Relaxed structures from a DFT study of Ca on Sr's site in SrBi2Ta2O9 (Cmc21)

They can include metastable forms and reference structures, such as a clean host or a free molecule. Learned potentials proposed many of the starting structures, and made any amorphous part.

A periodic cell (Bi16CaO72Sr7Ta16, charge +1, net moment 1 μB), relaxed in HSE06:
112
Lattice="0 0 -11.1166 0 11.1055 -5.5583 12.5713 -2.7764 0" pbc="T T T"
O 10.486 8.404 -15.535
O 1.654 8.375 -15.427
O 6.253 8.481 -15.105
O 12.569 3.919 -14.081
O 8.663 4.573 -14.136
O 3.912 7.337 -14.13
Ta 10.493 4.176 -14.02
Ta 2.077 6.952 -14.02
Sr 0 9.725 -13.997
Bi 5.062 4.015 -13.473
Bi 7.537 6.784 -13.466
Bi 5.01 9.532 -13.49
O 10.473 2.666 -12.775
O 2.089 5.439 -12.781
O 10.477 8.269 -12.742
O 10.865 5.496 -12.628
O 1.703 8.269 -12.63
O 6.287 2.674 -12.337
O 6.317 5.444 -12.33
O 6.252 8.229 -12.331
O 8.693 0.943 -11.397
O 12.569 1.648 -11.358
O 3.875 3.732 -11.407
O 0.003 9.946 -11.362
O 8.66 6.624 -11.314
O 3.909 9.378 -11.324
Ta 10.514 1.371 -11.241
Ta 2.051 4.149 -11.242
Sr 12.57 4.168 -11.223
Ta 10.503 6.93 -11.237
Ta 2.069 9.706 -11.237
Ca 12.569 -1.378 -11.07
Bi 7.535 -1.178 -10.704
Bi 5.025 1.607 -10.701
Bi 7.55 4.386 -10.675
Bi 5.011 7.149 -10.673
O 2.095 0.074 -9.979
O 10.466 2.807 -9.966
O 2.097 5.584 -9.97
O 10.945 0.02 -9.887
O 1.627 2.796 -9.889
O 10.887 5.59 -9.865
O 1.683 8.367 -9.864
O 10.618 8.406 -9.929
O 6.31 0.156 -9.567
O 6.264 2.943 -9.575
O 6.308 5.716 -9.553
O 6.237 8.49 -9.564
O 8.662 -0.98 -8.589
O 0.003 1.127 -8.556
O 3.911 1.8 -8.597
O 12.569 3.906 -8.573
O 8.662 4.547 -8.559
O 3.906 7.312 -8.565
Ta 10.49 -1.371 -8.464
Ta 2.085 1.406 -8.464
Sr 0 4.171 -8.425
Ta 10.496 4.175 -8.447
Ta 2.069 6.951 -8.447
Sr 0 9.685 -8.422
Bi 7.551 1.212 -7.943
Bi 5.036 4.008 -7.92
Bi 7.544 6.766 -7.894
Bi 5.017 9.54 -7.892
O 2.102 -0.063 -7.187
O 10.511 2.696 -7.182
O 2.057 5.47 -7.185
O 10.405 8.208 -7.23
O 10.892 -0.05 -7.088
O 1.685 2.725 -7.086
O 10.918 5.486 -7.074
O 1.652 8.26 -7.074
O 6.297 -0.116 -6.799
O 6.26 2.636 -6.809
O 6.32 5.419 -6.778
O 6.254 8.198 -6.777
O 8.645 1.009 -5.819
O 3.929 3.801 -5.81
O 8.663 6.548 -5.775
O 3.908 9.307 -5.777
O 0.003 10.079 -5.8
Sr 0.002 1.398 -5.702
Ta 10.474 1.364 -5.671
Ta 2.094 4.143 -5.67
Sr 12.57 4.117 -5.654
O 0 4.354 -5.706
Ta 10.498 6.939 -5.681
Ta 2.076 9.714 -5.68
Bi 7.474 -1.2 -5.191
Bi 5.086 1.606 -5.189
Bi 7.573 4.388 -5.122
Bi 5.025 7.144 -5.125
O 1.969 0.078 -4.373
O 10.474 2.841 -4.411
O 2.091 5.62 -4.414
O 10.831 0.019 -4.279
O 1.742 2.796 -4.279
O 10.919 5.599 -4.313
O 6.308 0.159 -4.035
O 6.277 2.932 -4.014
O 6.329 5.712 -3.989
O 8.567 -1.039 -2.953
Ta 10.359 -1.383 -2.877
O 0.003 1.158 -2.92
Ta 2.215 1.394 -2.876
Sr 12.57 1.393 -2.904
O 4.004 1.757 -2.937
Bi 7.511 1.228 -2.361
O 2.176 -0.126 -1.675
O 10.986 -0.161 -1.511
O 1.576 2.609 -1.509
O 6.289 -0.114 -1.228

A periodic cell (Bi16CaO72Sr7Ta16, charge +2), relaxed in DD-RSH-CAM:
112
Lattice="0 0 -11.1166 0 11.1055 -5.5583 12.5713 -2.7764 0" pbc="T T T"
O 1.597 8.412 -15.495
O 10.376 8.256 -15.38
O 6.285 8.454 -15.104
O 8.715 4.538 -14.206
O 3.877 7.353 -14.197
O 0.006 6.718 -14.081
Ta 10.529 4.141 -13.987
Ta 2.054 6.973 -14.037
Sr 0.016 9.749 -13.933
Bi 5.032 3.929 -13.406
Bi 7.544 6.709 -13.409
Bi 5.043 9.492 -13.441
O 10.51 2.732 -12.704
O 2.081 5.524 -12.733
O 10.875 5.531 -12.666
O 1.692 8.299 -12.675
O 1.668 2.722 -12.63
O 10.518 8.332 -12.648
O 6.274 2.589 -12.339
O 6.337 5.359 -12.332
O 6.233 8.131 -12.331
O 8.712 1.002 -11.385
O 3.901 3.792 -11.365
O 8.672 6.574 -11.357
O 3.913 9.333 -11.386
O 0.019 4.401 -11.318
O 0.008 9.927 -11.301
Ta 10.537 1.37 -11.216
Ca 0.077 1.631 -11.159
Ta 2.09 4.184 -11.241
Sr 0.013 6.945 -11.228
Ta 10.49 6.943 -11.231
Ta 2.09 9.71 -11.243
Bi 5.011 7.119 -10.674
Bi 7.566 -1.217 -10.63
Bi 5.053 1.544 -10.645
Bi 7.519 4.324 -10.642
O 1.794 0.024 -10.037
O 10.924 -0.025 -9.916
O 1.664 2.817 -9.894
O 10.543 2.779 -9.896
O 2.059 5.605 -9.916
O 10.883 5.56 -9.883
O 10.532 8.322 -9.859
O 1.702 8.354 -9.892
O 6.361 0.159 -9.564
O 6.225 2.926 -9.559
O 6.316 5.714 -9.572
O 6.239 8.48 -9.585
O 3.859 1.625 -8.677
O 8.682 -0.959 -8.588
O 8.67 4.515 -8.591
O 3.888 7.33 -8.582
Sr 0.016 9.726 -8.571
O 12.531 -1.605 -8.549
Ta 10.506 -1.377 -8.45
Ta 2.03 1.389 -8.492
Sr 0.012 4.205 -8.453
Ta 10.501 4.22 -8.458
O 0.002 6.768 -8.491
Ta 2.076 6.968 -8.452
Bi 5.144 9.543 -7.979
Bi 7.541 1.179 -7.879
Bi 7.47 6.716 -7.925
Bi 5.01 3.938 -7.846
O 2.023 -0.06 -7.197
O 10.879 -0.012 -7.107
O 1.711 2.731 -7.136
O 10.518 2.755 -7.144
O 2.057 5.538 -7.144
O 10.655 8.249 -7.05
O 1.665 8.377 -7.056
O 10.835 5.542 -7.044
O 6.381 -0.221 -6.784
O 6.189 2.555 -6.782
O 6.306 5.339 -6.806
O 6.224 8.137 -6.828
O 11.9 7.905 -6.381
O 8.681 1.008 -5.782
O 3.899 3.769 -5.796
O 0.008 4.352 -5.776
Sr 0.034 1.375 -5.706
Ta 10.498 1.421 -5.733
Ta 2.072 4.142 -5.675
O 8.521 6.587 -5.745
Sr 0.025 6.866 -5.703
Ta 2.272 9.699 -5.693
O 4.029 9.456 -5.622
Ta 10.305 6.831 -5.55
Bi 7.546 -1.19 -5.148
Bi 7.496 4.275 -5.08
Bi 5.096 7.088 -5.08
Bi 5.002 1.556 -5.049
O 2.101 0.036 -4.394
O 10.553 2.803 -4.372
O 2.041 5.595 -4.388
O 10.899 0.031 -4.327
O 1.706 2.807 -4.319
O 10.997 5.578 -4.339
O 6.332 0.095 -3.984
O 6.227 2.901 -3.997
O 6.32 5.664 -3.996
Ta 10.576 -1.263 -2.984
O 0.038 1.148 -3.041
O 3.893 1.755 -3.018
O 8.745 -1.076 -2.924
Ta 2.055 1.385 -2.879
Sr 0.052 4.2 -2.901
Bi 7.59 1.172 -2.271
O 2.08 -0.08 -1.6
O 10.991 -0.05 -1.528
O 6.392 -0.197 -1.232

A periodic cell (Bi16CaO72Sr7Ta16), relaxed in DD-RSH-CAM:
112
Lattice="0 0 -11.1166 0 11.1055 -5.5583 12.5713 -2.7764 0" pbc="T T T"
O 10.495 8.392 -15.535
O 1.649 8.368 -15.448
O 6.219 8.525 -15.117
O 8.689 4.553 -14.16
O 3.882 7.327 -14.154
O 12.569 3.922 -14.104
Ta 10.516 4.177 -14.027
Ta 2.057 6.954 -14.026
Sr -0.001 9.731 -14.003
Bi 5.018 3.958 -13.405
Bi 7.541 6.743 -13.408
Bi 5.026 9.52 -13.407
O 10.497 2.699 -12.754
O 2.07 5.472 -12.756
O 10.52 8.269 -12.755
O 10.896 5.501 -12.662
O 1.674 8.276 -12.661
O 1.6 2.675 -12.617
O 6.223 2.592 -12.34
O 6.352 5.365 -12.336
O 6.214 8.136 -12.343
O 8.704 0.976 -11.378
O 3.864 3.748 -11.383
O 8.678 6.566 -11.373
O 3.892 9.34 -11.374
O -0.001 4.434 -11.341
O 0.001 9.939 -11.329
Ta 10.527 1.376 -11.245
Ta 2.041 4.151 -11.243
Sr 0 6.943 -11.226
Ta 10.506 6.935 -11.242
Ta 2.064 9.714 -11.242
Ca 12.562 -1.363 -11.133
Bi 7.547 -1.18 -10.632
Bi 5.021 1.601 -10.63
Bi 7.541 4.375 -10.627
Bi 5.027 7.161 -10.62
O 2.091 0.061 -9.976
O 10.5 8.38 -9.972
O 10.954 0.015 -9.901
O 1.615 2.791 -9.9
O 10.5 2.802 -9.947
O 2.07 5.578 -9.947
O 10.889 5.585 -9.889
O 1.683 8.36 -9.888
O 6.355 0.197 -9.562
O 6.214 2.979 -9.567
O 6.357 5.756 -9.562
O 6.224 8.529 -9.559
O 8.695 -0.987 -8.602
O 0.003 1.128 -8.596
O 3.877 1.794 -8.605
O 12.57 3.931 -8.574
O 8.685 4.551 -8.576
O 3.885 7.327 -8.57
Ta 10.519 -1.374 -8.472
Ta 2.051 1.404 -8.471
Ta 10.512 4.178 -8.457
Ta 2.058 6.956 -8.457
Sr 0.001 9.731 -8.453
Sr 0 4.192 -8.45
Bi 7.543 1.189 -7.848
Bi 5.02 3.966 -7.849
Bi 7.544 6.741 -7.841
Bi 5.015 9.515 -7.835
O 2.057 -0.063 -7.198
O 10.52 2.725 -7.177
O 2.05 5.496 -7.178
O 10.468 8.241 -7.216
O 10.914 -0.047 -7.108
O 1.658 2.727 -7.106
O 10.928 5.508 -7.098
O 1.641 8.279 -7.097
O 6.358 -0.195 -6.785
O 6.203 2.578 -6.787
O 6.35 5.362 -6.785
O 6.218 8.141 -6.781
O 8.687 0.999 -5.815
O 3.883 3.776 -5.816
O 0 4.388 -5.77
O 8.691 6.552 -5.803
O 3.882 9.321 -5.814
O 0.007 10.059 -5.781
Sr 0 1.367 -5.658
Ta 10.515 1.373 -5.68
Ta 2.055 4.15 -5.68
Sr 0 6.905 -5.671
Ta 10.516 6.945 -5.69
Ta 2.051 9.723 -5.688
Bi 7.557 -1.168 -5.055
Bi 5.017 1.604 -5.059
Bi 7.552 4.378 -5.067
Bi 5.026 7.152 -5.07
O 2.071 0.052 -4.415
O 10.51 2.824 -4.405
O 2.061 5.6 -4.405
O 10.905 0.04 -4.317
O 1.668 2.817 -4.314
O 10.926 5.595 -4.333
O 6.356 0.206 -4.006
O 6.215 2.978 -4.005
O 6.353 5.748 -4.004
O 8.701 -0.978 -3.021
O 0 1.122 -3.026
O 3.871 1.8 -3.015
Ta 10.526 -1.384 -2.889
Ta 2.046 1.393 -2.887
Sr 0 4.178 -2.89
Bi 7.549 1.183 -2.288
O 2.109 -0.096 -1.662
O 10.968 -0.096 -1.503
O 6.35 -0.187 -1.225

A periodic cell (Bi16CaO72Sr7Ta16, charge +1, net moment 1 μB), relaxed in DD-RSH-CAM:
112
Lattice="0 0 -11.1166 0 11.1055 -5.5583 12.5713 -2.7764 0" pbc="T T T"
O 10.515 8.38 -15.521
O 1.648 8.364 -15.45
O 6.213 8.529 -15.109
O 8.689 4.565 -14.153
O 12.569 3.934 -14.092
O 3.885 7.333 -14.15
Ta 10.512 4.176 -14.024
Ta 2.057 6.952 -14.026
Sr 0 9.73 -14.01
Bi 5.063 4.002 -13.419
Bi 7.542 6.774 -13.408
Bi 5.004 9.522 -13.435
O 10.504 2.694 -12.758
O 2.06 5.468 -12.763
O 1.694 8.284 -12.652
O 10.511 8.294 -12.728
O 10.875 5.51 -12.65
O 6.253 2.632 -12.339
O 6.352 5.404 -12.333
O 6.22 8.187 -12.336
O 8.715 0.951 -11.415
O 12.569 1.631 -11.368
O 3.853 3.74 -11.424
O 0.002 9.929 -11.372
Ta 2.034 4.146 -11.251
O 8.688 6.626 -11.336
O 3.88 9.378 -11.348
Ta 10.532 1.369 -11.25
Sr 12.57 4.157 -11.238
Ta 10.523 6.932 -11.241
Ta 2.049 9.709 -11.241
Ca 12.569 -1.383 -11.086
Bi 7.535 -1.166 -10.649
Bi 5.024 1.619 -10.646
Bi 7.549 4.397 -10.622
Bi 5.012 7.158 -10.617
O 2.064 0.049 -9.963
O 10.496 2.781 -9.954
O 2.067 5.558 -9.958
O 10.951 0.004 -9.912
O 1.621 2.78 -9.914
O 10.893 5.578 -9.885
O 1.676 8.355 -9.884
O 10.641 8.386 -9.917
O 6.349 0.204 -9.571
O 6.226 2.989 -9.575
O 6.342 5.76 -9.554
O 6.196 8.539 -9.572
O 8.686 -0.985 -8.611
O 0.002 1.142 -8.567
O 3.885 1.794 -8.617
O 12.569 3.923 -8.586
O 8.687 4.536 -8.579
O 3.881 7.3 -8.587
Ta 10.508 -1.374 -8.471
Ta 2.067 1.403 -8.47
Ta 10.513 4.17 -8.455
Ta 2.051 6.946 -8.454
Sr 0 4.178 -8.444
Sr 0 9.685 -8.433
Bi 7.553 1.198 -7.887
Bi 5.036 3.999 -7.863
Bi 7.543 6.758 -7.842
Bi 5.016 9.528 -7.839
O 2.066 -0.038 -7.171
O 10.543 2.717 -7.168
O 2.026 5.492 -7.17
O 10.435 8.236 -7.214
O 10.901 -0.037 -7.114
O 1.676 2.739 -7.111
O 10.922 5.497 -7.098
O 1.649 8.271 -7.098
O 6.333 -0.163 -6.801
O 6.224 2.592 -6.811
O 6.354 5.378 -6.783
O 6.222 8.158 -6.781
O 8.675 1.016 -5.839
O 3.901 3.809 -5.829
O 8.688 6.554 -5.798
O 3.883 9.314 -5.799
O 0.003 10.058 -5.809
Sr 0.002 1.388 -5.725
Ta 10.497 1.363 -5.676
Ta 2.071 4.142 -5.676
Sr 12.57 4.111 -5.667
O 0 4.338 -5.719
Ta 10.518 6.941 -5.688
Ta 2.056 9.716 -5.687
Bi 7.474 -1.19 -5.142
Bi 5.083 1.622 -5.14
Bi 7.575 4.405 -5.066
Bi 5.025 7.156 -5.072
O 1.945 0.058 -4.36
O 10.508 2.816 -4.396
O 2.058 5.595 -4.398
O 10.841 0.003 -4.304
O 1.734 2.78 -4.304
O 10.923 5.587 -4.335
O 6.348 0.209 -4.047
O 6.244 2.979 -4.02
O 6.364 5.761 -3.991
O 8.586 -1.047 -2.976
O 3.985 1.751 -2.959
Ta 10.371 -1.386 -2.889
O 0.002 1.163 -2.934
Ta 2.203 1.392 -2.886
Sr -0.001 4.175 -2.915
Bi 7.516 1.214 -2.307
O 2.147 -0.097 -1.657
O 10.986 -0.146 -1.543
O 1.577 2.625 -1.541
O 6.321 -0.155 -1.231
